Crystal record: HoFeO3 (Pnma)

The starting structure is Materials Project mp-19785.

VASP relaxed the atoms and the lattice in PBE+U, with PBE PAW potentials (O, Fe_pv, Ho_3), a 520 eV cutoff, Gaussian smearing of 0.05 eV, U = 5.3 eV on Fe d and 4×3×4 k-points along the computed cell's own vectors. r2SCAN was run once at that geometry, with no U, from the same starting spins. The spins are collinear and spin–orbit coupling is left out, so no moment has an orbital part. An atom's moment is the part within a sphere round it, so the atoms' moments needn't add up to the cell's. In a test, such moments on V to Ni lay typically 0.2 to 0.4 μB from measured ordered moments. In a test, a search of spin orders like the one below ended with antiparallel spins for three in four known antiferromagnets, and with parallel ones for seven in eight ferromagnets.

Computing times, on virtual CPUs of a shared server
Method | k-points | Work | Runs | Total CPU time
PBE+U (VASP) | 4×3×4 | 1 cell of 20 atoms, relaxed | 6 | 82 min
r2SCAN (VASP) | 4×3×4 | 1 cell of 20 atoms, fixed geometry | 1 | 34 min
A total includes any relaxation, mostly from another method's geometry, and further runs for band edges, spin states, other properties or references, whose cells and meshes can differ.

The 4f electrons of Ho are frozen in the core, as in Ho³⁺, so no computed moment includes theirs. By Hund's rules the free ion has 10 μB, from spin and orbit together, and a crystal's field can lower that. The PBE+U formation energy is against the pure elements, each relaxed by the same method but with no U on Fe. It includes the fitted corrections of Wang et al. (2021) that the Materials Project uses: −0.687 eV for each O and −2.256 eV for each Fe. In a test on known compounds, such values lay typically 0.05 eV per atom from measured enthalpies, and over 0.18 in one case of ten. It doesn't show whether the crystal is stable against other compounds.

Net spin moment of the 20-atom cell, without the 4f electrons of Ho: PBE+U gives 0.00 μB, r2SCAN gives 0.00 μB
Formation energy: PBE+U gives −2.903 eV/atom
Volume: PBE+U gives 11.44 Å³ per atom

In PBE+U the state given has antiparallel spins that cancel, and a gap at the computed k-points. Its spins started with sizes of 5 μB on Fe. The crystal was first relaxed from a start with parallel spins, and two other patterns of signs were then tried at that geometry. The lower lay 169 meV per atom of Fe below the first state, so it was relaxed in its turn and is the one given. The first had parallel spins, with a net moment of 20.00 μB for this cell. An order that wasn't tried may lie lower. The relaxation kept the symmetry of the atoms and their starting spins. Any distortions of under 0.02 Å were then averaged out.

The crystal is orthorhombic (Pnma). Its 20-atom cell in fractional coordinates:
a, b, c = 5.623, 7.68, 5.296 Å; α, β, γ = 90°, 90°, 90°
O 0.3049 0.4396 0.6924
O 0.1951 0.5604 0.1924
O 0.8049 0.0604 0.8076
O 0.6951 0.9396 0.3076
O 0.6951 0.5604 0.3076
O 0.8049 0.4396 0.8076
O 0.1951 0.9396 0.1924
O 0.3049 0.0604 0.6924
O 0.4562 0.25 0.1176
O 0.0438 0.75 0.6176
O 0.9562 0.25 0.3824
O 0.5438 0.75 0.8824
Fe 0.5 0.5 0
Fe 0 0.5 0.5
Fe 0 0 0.5
Fe 0.5 0 0
Ho 0.9306 0.75 0.0203
Ho 0.5694 0.25 0.5203
Ho 0.4306 0.75 0.4797
Ho 0.0694 0.25 0.9797

Spin moments in μB, without the 4f electrons of Ho, in the same order of atoms:
PBE+U: 0.01 −0.01 0.01 −0.01 0.01 −0.01 0.01 −0.01 0.00 0.00 0.00 0.00 4.22 −4.22 4.22 −4.22 0.00 0.00 0.00 0.00
r2SCAN: 0.01 −0.01 0.01 −0.01 0.01 −0.01 0.01 −0.01 0.00 0.00 0.00 0.00 4.01 −4.01 4.01 −4.01 0.00 0.00 0.00 0.00

The measured lattice constant c is 5.278 Å (Marezio et al., 1970; the middle of 3 reports), while PBE+U gives 5.296 Å. The measured lattice constant a is 5.591 Å at 300 K (Kotnana and Jammalamadaka, 2015; the middle of 3 reports), while PBE+U gives 5.623 Å. The measured lattice constant b is 7.602 Å (Marezio et al., 1970; the middle of 3 reports), while PBE+U gives 7.680 Å. The measured magnetic order is antiferromagnetic (quoted by Ovsyanikov et al., 2020; one of 2 reports). The measured formation enthalpy is −2.828 eV/atom at 298 K (quoted by Petrov, 2015; it is an enthalpy at finite temperature), while PBE+U gives −2.903 eV/atom. The measured ordered moment of Fe is 4.6 μB (quoted by Chatterji et al., 2018; one of 2 reports; it includes the orbital moment). The measured ordered moment of Ho is 7.5 μB at 1 K (Koehler et al., 1960; it includes the orbital moment).